Relaxed structures: Mg3Hg2SeTe4

Biaxial strain was applied to Mg3Hg2SeTe4 in the (0001) plane. Positive strain is tensile. Indices refer to the conventional cell of the ordered crystal (R3m). The atoms and the rest of the lattice relaxed, so that the only stress is the imposed one.

Mg3Hg2SeTe4 (R3m), -2% biaxial strain in the (0001) plane, relaxed in HSE06 (VASP):
{"group": "R3m", "cell": {"a": 4.449, "c": 56.2}, "sites": [["Hg", "3a", 0, 0, 0.204], ["Hg", "3a", 0, 0, 0.9992], ["Mg", "3a", 0, 0, 0.4003], ["Mg", "3a", 0, 0, 0.5965], ["Mg", "3a", 0, 0, 0.8013], ["Se", "3a", 0, 0, 0.2516], ["Te", "3a", 0, 0, 0.0494], ["Te", "3a", 0, 0, 0.4501], ["Te", "3a", 0, 0, 0.6465], ["Te", "3a", 0, 0, 0.8511]]}

Mg3Hg2SeTe4 (R3m), -2% biaxial strain in the (0001) plane, relaxed in PBEsol (VASP):
{"group": "R3m", "cell": {"a": 4.432, "c": 55.924}, "sites": [["Hg", "3a", 0, 0, 0.2042], ["Hg", "3a", 0, 0, 0.999], ["Mg", "3a", 0, 0, 0.4001], ["Mg", "3a", 0, 0, 0.5963], ["Mg", "3a", 0, 0, 0.8015], ["Se", "3a", 0, 0, 0.2518], ["Te", "3a", 0, 0, 0.0491], ["Te", "3a", 0, 0, 0.4501], ["Te", "3a", 0, 0, 0.6464], ["Te", "3a", 0, 0, 0.8515]]}

Mg3Hg2SeTe4 (R3m), -2% biaxial strain in the (0001) plane, relaxed in r2SCAN (VASP):
{"group": "R3m", "cell": {"a": 4.451, "c": 56.248}, "sites": [["Hg", "3a", 0, 0, 0.2041], ["Hg", "3a", 0, 0, 0.9993], ["Mg", "3a", 0, 0, 0.4002], ["Mg", "3a", 0, 0, 0.5964], ["Mg", "3a", 0, 0, 0.8013], ["Se", "3a", 0, 0, 0.2518], ["Te", "3a", 0, 0, 0.0495], ["Te", "3a", 0, 0, 0.4501], ["Te", "3a", 0, 0, 0.6463], ["Te", "3a", 0, 0, 0.851]]}

Mg3Hg2SeTe4 (R3m), -1% biaxial strain in the (0001) plane, relaxed in HSE06 (VASP):
{"group": "R3m", "cell": {"a": 4.494, "c": 55.751}, "sites": [["Hg", "3a", 0, 0, 0.0011], ["Hg", "3a", 0, 0, 0.7963], ["Mg", "3a", 0, 0, 0.1989], ["Mg", "3a", 0, 0, 0.4036], ["Mg", "3a", 0, 0, 0.6], ["Se", "3a", 0, 0, 0.7482], ["Te", "3a", 0, 0, 0.1486], ["Te", "3a", 0, 0, 0.3533], ["Te", "3a", 0, 0, 0.5496], ["Te", "3a", 0, 0, 0.9503]]}

Mg3Hg2SeTe4 (R3m), -1% biaxial strain in the (0001) plane, relaxed in PBEsol (VASP):
{"group": "R3m", "cell": {"a": 4.477, "c": 55.422}, "sites": [["Hg", "3a", 0, 0, 0.2039], ["Hg", "3a", 0, 0, 0.9987], ["Mg", "3a", 0, 0, 0.3999], ["Mg", "3a", 0, 0, 0.5961], ["Mg", "3a", 0, 0, 0.8013], ["Se", "3a", 0, 0, 0.252], ["Te", "3a", 0, 0, 0.0494], ["Te", "3a", 0, 0, 0.4504], ["Te", "3a", 0, 0, 0.6466], ["Te", "3a", 0, 0, 0.8517]]}

Mg3Hg2SeTe4 (R3m), -1% biaxial strain in the (0001) plane, relaxed in r2SCAN (VASP):
{"group": "R3m", "cell": {"a": 4.496, "c": 55.79}, "sites": [["Hg", "3a", 0, 0, 0.001], ["Hg", "3a", 0, 0, 0.7962], ["Mg", "3a", 0, 0, 0.199], ["Mg", "3a", 0, 0, 0.4038], ["Mg", "3a", 0, 0, 0.6], ["Se", "3a", 0, 0, 0.748], ["Te", "3a", 0, 0, 0.1487], ["Te", "3a", 0, 0, 0.3535], ["Te", "3a", 0, 0, 0.5496], ["Te", "3a", 0, 0, 0.9502]]}

Mg3Hg2SeTe4 (R3m), +1% biaxial strain in the (0001) plane, relaxed in HSE06 (VASP):
{"group": "R3m", "cell": {"a": 4.585, "c": 54.891}, "sites": [["Hg", "3a", 0, 0, 0.0016], ["Hg", "3a", 0, 0, 0.7969], ["Mg", "3a", 0, 0, 0.1994], ["Mg", "3a", 0, 0, 0.404], ["Mg", "3a", 0, 0, 0.6003], ["Se", "3a", 0, 0, 0.7479], ["Te", "3a", 0, 0, 0.1482], ["Te", "3a", 0, 0, 0.3528], ["Te", "3a", 0, 0, 0.5491], ["Te", "3a", 0, 0, 0.9498]]}

Mg3Hg2SeTe4 (R3m), +1% biaxial strain in the (0001) plane, relaxed in PBEsol (VASP):
{"group": "R3m", "cell": {"a": 4.567, "c": 54.469}, "sites": [["Hg", "3a", 0, 0, 0.2033], ["Hg", "3a", 0, 0, 0.9981], ["Mg", "3a", 0, 0, 0.3995], ["Mg", "3a", 0, 0, 0.5957], ["Mg", "3a", 0, 0, 0.8008], ["Se", "3a", 0, 0, 0.2525], ["Te", "3a", 0, 0, 0.05], ["Te", "3a", 0, 0, 0.451], ["Te", "3a", 0, 0, 0.6471], ["Te", "3a", 0, 0, 0.8522]]}

Mg3Hg2SeTe4 (R3m), +1% biaxial strain in the (0001) plane, relaxed in r2SCAN (VASP):
{"group": "R3m", "cell": {"a": 4.587, "c": 54.905}, "sites": [["Hg", "3a", 0, 0, 0.0016], ["Hg", "3a", 0, 0, 0.7969], ["Mg", "3a", 0, 0, 0.1994], ["Mg", "3a", 0, 0, 0.4041], ["Mg", "3a", 0, 0, 0.6003], ["Se", "3a", 0, 0, 0.7476], ["Te", "3a", 0, 0, 0.1483], ["Te", "3a", 0, 0, 0.353], ["Te", "3a", 0, 0, 0.5491], ["Te", "3a", 0, 0, 0.9496]]}

Mg3Hg2SeTe4 (R3m), +2% biaxial strain in the (0001) plane, relaxed in HSE06 (VASP):
{"group": "R3m", "cell": {"a": 4.63, "c": 54.479}, "sites": [["Hg", "3a", 0, 0, 0.2028], ["Hg", "3a", 0, 0, 0.9981], ["Mg", "3a", 0, 0, 0.3995], ["Mg", "3a", 0, 0, 0.5959], ["Mg", "3a", 0, 0, 0.8004], ["Se", "3a", 0, 0, 0.2523], ["Te", "3a", 0, 0, 0.0505], ["Te", "3a", 0, 0, 0.4511], ["Te", "3a", 0, 0, 0.6474], ["Te", "3a", 0, 0, 0.8519]]}

Mg3Hg2SeTe4 (R3m), +2% biaxial strain in the (0001) plane, relaxed in PBEsol (VASP):
{"group": "R3m", "cell": {"a": 4.613, "c": 54.013}, "sites": [["Hg", "3a", 0, 0, 0.0022], ["Hg", "3a", 0, 0, 0.797], ["Mg", "3a", 0, 0, 0.1995], ["Mg", "3a", 0, 0, 0.4045], ["Mg", "3a", 0, 0, 0.6007], ["Se", "3a", 0, 0, 0.7473], ["Te", "3a", 0, 0, 0.1477], ["Te", "3a", 0, 0, 0.3526], ["Te", "3a", 0, 0, 0.5488], ["Te", "3a", 0, 0, 0.9497]]}

Mg3Hg2SeTe4 (R3m), +2% biaxial strain in the (0001) plane, relaxed in r2SCAN (VASP):
{"group": "R3m", "cell": {"a": 4.632, "c": 54.483}, "sites": [["Hg", "3a", 0, 0, 0.0019], ["Hg", "3a", 0, 0, 0.7972], ["Mg", "3a", 0, 0, 0.1996], ["Mg", "3a", 0, 0, 0.4043], ["Mg", "3a", 0, 0, 0.6005], ["Se", "3a", 0, 0, 0.7474], ["Te", "3a", 0, 0, 0.1481], ["Te", "3a", 0, 0, 0.3527], ["Te", "3a", 0, 0, 0.5488], ["Te", "3a", 0, 0, 0.9494]]}

Mg3Hg2SeTe4 (R3m), +2% biaxial strain in the (0001) plane, other dimensions held, relaxed in HSE06 (VASP):
{"group": "R3m", "cell": {"a": 4.63, "c": 55.315}, "sites": [["Hg", "3a", 0, 0, 0.2029], ["Hg", "3a", 0, 0, 0.9984], ["Mg", "3a", 0, 0, 0.3997], ["Mg", "3a", 0, 0, 0.5962], ["Mg", "3a", 0, 0, 0.8006], ["Se", "3a", 0, 0, 0.252], ["Te", "3a", 0, 0, 0.0502], ["Te", "3a", 0, 0, 0.4509], ["Te", "3a", 0, 0, 0.6473], ["Te", "3a", 0, 0, 0.8518]]}

Mg3Hg2SeTe4 (R3m), +2% biaxial strain in the (0001) plane, other dimensions held, relaxed in PBEsol (VASP):
{"group": "R3m", "cell": {"a": 4.613, "c": 54.942}, "sites": [["Hg", "3a", 0, 0, 0.0019], ["Hg", "3a", 0, 0, 0.7969], ["Mg", "3a", 0, 0, 0.1992], ["Mg", "3a", 0, 0, 0.4041], ["Mg", "3a", 0, 0, 0.6005], ["Se", "3a", 0, 0, 0.7478], ["Te", "3a", 0, 0, 0.1478], ["Te", "3a", 0, 0, 0.3527], ["Te", "3a", 0, 0, 0.549], ["Te", "3a", 0, 0, 0.95]]}

Mg3Hg2SeTe4 (R3m), +2% biaxial strain in the (0001) plane, other dimensions held, relaxed in r2SCAN (VASP):
{"group": "R3m", "cell": {"a": 4.632, "c": 55.345}, "sites": [["Hg", "3a", 0, 0, 0.0016], ["Hg", "3a", 0, 0, 0.797], ["Mg", "3a", 0, 0, 0.1994], ["Mg", "3a", 0, 0, 0.404], ["Mg", "3a", 0, 0, 0.6004], ["Se", "3a", 0, 0, 0.7478], ["Te", "3a", 0, 0, 0.1483], ["Te", "3a", 0, 0, 0.3528], ["Te", "3a", 0, 0, 0.549], ["Te", "3a", 0, 0, 0.9496]]}
